Monoclinic RuPtAg2Al8 from first principles

RuPtAg2Al8 was derived from RuPtCu2Al8 (C2; itself made from Al2Cu by substitution) by replacing Cu by Ag.

The geometry is from PBE (VASP, 500 eV cutoff) under symmetry constraints. Single-point runs followed with r2SCAN (VASP). Values from the machine-learned potential PET-OMat-S follow a separate relaxation.

Computing times, on virtual CPUs of a shared server
Method | k-points | One run
PBE (VASP) | 6×6×4 | 2.5 min on 2 CPUs
r2SCAN (VASP) | 6×6×4 | 4.3 min on 8 CPUs
PET-OMat-S | n/a | under 1 s on 1 CPU
One run is the wall time to compute the 12-atom cell from scratch, at fixed geometry with those k-points, plus any analysis of its bands, orbitals and charges, which differs between methods.

A machine-learned potential finds that this structure, once disturbed, distorts and gains at least 30 meV per atom. The density of states is a broadened average over interpolated bands, and can be 20% or more from the value at the Fermi level itself.

Formation energy (eV/atom): PBE gives −0.236, PET-OMat-S gives −0.235
Volume per atom (Å³): PBE gives 16.75, PET-OMat-S gives 16.67
Bulk modulus (GPa): PET-OMat-S gives 106
Density of states within 0.4 eV of E_F (states/eV per atom): PBE gives 0.46, r2SCAN gives 0.42

It has no band gap in PBE.

At 0 K, PET-OMat-S finds it unstable, with imaginary vibration in a supercell of 48 atoms (down to 57i cm⁻¹).

data_RuPtAg2Al8
_symmetry_space_group_name_H-M 'C2'
_symmetry_Int_Tables_number 5
_cell_length_a 8.445
_cell_length_b 5.79
_cell_length_c 8.369
_cell_angle_alpha 90
_cell_angle_beta 100.74
_cell_angle_gamma 90
loop_
_atom_site_label
_atom_site_fract_x
_atom_site_fract_y
_atom_site_fract_z
Al1 0.0384 0.7257 0.1995
Al2 0.0428 0.2279 0.7158
Al3 0.2949 0.0103 0.4531
Al4 0.2171 0.0363 0.0384
Ag1 0.2481 0.3765 0.2558
Ru1 0 0.3732 0
Pt1 0 0.8731 0.5